Relaxed structures: MgSiO3

Films of MgSiO3 with (10-11) faces were cut to different thicknesses. Each has the bulk's composition, and bare surfaces. The in-plane lattice was held at the bulk's, and all atoms relaxed.

The (10-11) surface of MgSiO3 (R-3), 3.9 Å film, relaxed in LDA (Quantum ESPRESSO):
10
Lattice="4.7046 0 0 -2.3523 4.681 0 0 0 16.4146" pbc="T T F"
O -0.484 2.696 6.617
Mg 2.43 3.487 6.874
O 3.431 0.384 7.268
Si -0.103 1.663 7.806
O 1.516 2.217 8.158
O 0.836 0.1 8.257
Si 2.455 0.654 8.608
O 3.626 1.933 9.147
Mg 2.275 3.511 9.54
O 0.484 4.302 9.797

The (10-11) surface of MgSiO3 (R-3), 7.8 Å film, relaxed in LDA (Quantum ESPRESSO):
20
Lattice="4.7046 0 0 -2.3523 4.681 0 0 0 20.3139" pbc="T T F"
O -0.455 2.537 6.494
Mg 2.552 3.449 6.835
O 3.448 0.315 7.453
Si -0.027 1.554 7.703
O 1.592 2.213 8.001
O 0.933 0.058 8.244
Si 2.427 0.786 8.777
O -0.891 1.97 9.102
Mg 2.338 3.437 9.529
O 0.615 4.294 9.947
O 1.738 1.522 10.367
Mg 0.014 2.379 10.785
O -1.461 3.846 11.212
Si 2.278 0.349 11.537
O 3.772 1.077 12.07
O 0.76 3.603 12.312
Si 2.379 4.262 12.611
O 1.257 0.82 12.861
Mg -0.199 2.367 13.479
O 2.807 3.279 13.82

The (10-11) surface of MgSiO3 (R-3), 11.7 Å film, relaxed in LDA (Quantum ESPRESSO):
30
Lattice="4.7046 0 0 -2.3523 4.681 0 0 0 24.2131" pbc="T T F"
O -0.463 2.563 6.496
Mg 2.531 3.462 6.849
O 3.44 0.331 7.432
Si -0.035 1.568 7.694
O 1.581 2.217 8.008
O 0.92 0.061 8.251
Si 2.419 0.79 8.757
O -0.901 1.971 9.093
Mg 2.381 3.443 9.59
O 0.61 4.258 9.908
O 1.757 1.495 10.366
Mg 0.043 2.379 10.746
O -1.427 3.853 11.31
Si 2.35 0.292 11.479
O 3.862 1.068 11.928
O 0.842 3.566 12.285
Si 2.354 4.342 12.734
O 1.427 0.781 12.903
Mg -0.043 2.255 13.467
O 2.948 3.14 13.847
O 4.095 0.376 14.306
Mg 2.323 1.191 14.623
O 0.901 2.664 15.12
Si 2.286 3.844 15.456
O -0.92 4.573 15.962
O 3.123 2.417 16.205
Si 0.035 3.066 16.519
O 1.265 4.303 16.781
Mg 2.174 1.172 17.364
O 0.463 2.071 17.717

The (10-11) surface of MgSiO3 (R-3), 15.6 Å film, relaxed in LDA (Quantum ESPRESSO):
40
Lattice="4.7046 0 0 -2.3523 4.681 0 0 0 28.1124" pbc="T T F"
O -0.463 2.559 6.499
Mg 2.533 3.461 6.848
O 3.441 0.328 7.435
Si -0.034 1.565 7.697
O 1.584 2.216 8.007
O 0.922 0.059 8.25
Si 2.42 0.789 8.757
O -0.899 1.967 9.097
Mg 2.377 3.437 9.583
O 0.609 4.256 9.91
O 1.754 1.495 10.363
Mg 0.036 2.374 10.761
O -1.434 3.855 11.299
Si 2.346 0.29 11.473
O 3.854 1.063 11.935
O 0.833 3.56 12.291
Si 2.348 4.344 12.717
O 1.42 0.777 12.893
Mg -0.002 2.26 13.53
O 2.94 3.101 13.811
O 4.117 0.351 14.301
Mg 2.354 1.192 14.583
O 0.932 2.675 15.219
Si 2.357 3.789 15.396
O -0.833 4.573 15.822
O 3.202 2.389 16.177
Si 0.007 3.162 16.64
O 1.434 4.278 16.813
Mg 2.316 1.078 17.351
O 0.598 1.957 17.749
O -0.609 3.877 18.202
Mg 4.68 0.015 18.529
O 3.251 1.485 19.015
Si -0.067 2.663 19.355
O 1.431 3.393 19.863
O 0.769 1.237 20.106
Si 2.386 1.887 20.415
O -1.089 3.124 20.678
Mg 2.171 4.672 21.265
O 2.815 0.893 21.613
